In2Ga2PBi3 (Pmm2)

This crystal was built from In2Al2PSb3 (Pmm2; itself made from In4PAs3 by substitution) by replacing Sb by Bi, then replacing Al by Ga.

The geometry is from PBEsol (VASP, 520 eV cutoff) under symmetry constraints. Values from the machine-learned potential PET-MAD-S 1.6 follow a separate relaxation.

Computing times, on virtual CPUs of a shared server
Method | k-points | One run
PBEsol (VASP) | 8×4×6 | 4.2 min on 4 CPUs
HSE06 (VASP) | 5×2×3 | 8.7 min on 12 CPUs
PET-MAD-S 1.6 | n/a | under 1 s on 1 CPU
One run is the wall time to compute the 8-atom cell from scratch, at fixed geometry with those k-points, plus any analysis of its bands, orbitals and charges, which differs between methods.

The density of states is a broadened average over interpolated bands, and can be 20% or more from the value at the Fermi level itself. The formation energy's elemental references include orthorhombic P.

The crystal is orthorhombic (Pmm2). Its primitive cell in fractional coordinates:
a, b, c = 4.437, 8.897, 6.336 Å; α, β, γ = 90°, 90°, 90°
Ga 0 0.2785 0.983
Ga 0 0.7215 0.983
P 0 0.5 0.7663
In 0.5 0 0.4826
In 0.5 0.5 0.5475
Bi 0.5 0.2661 0.2331
Bi 0 0 0.7714
Bi 0.5 0.7339 0.2331

Method | Formation energy (eV/atom) | Volume per atom (Å³) | Bulk modulus (GPa) | Density of states at E_F (states/eV per atom)
PBEsol | 0.019 | 31.26 | n/a | 0.10
PET-MAD-S 1.6 | −0.091 | 31.71 | 42 | n/a

It has no band gap in PBEsol.

At 0 K, PET-MAD-S 1.6 finds no imaginary vibration in a supercell of 32 atoms.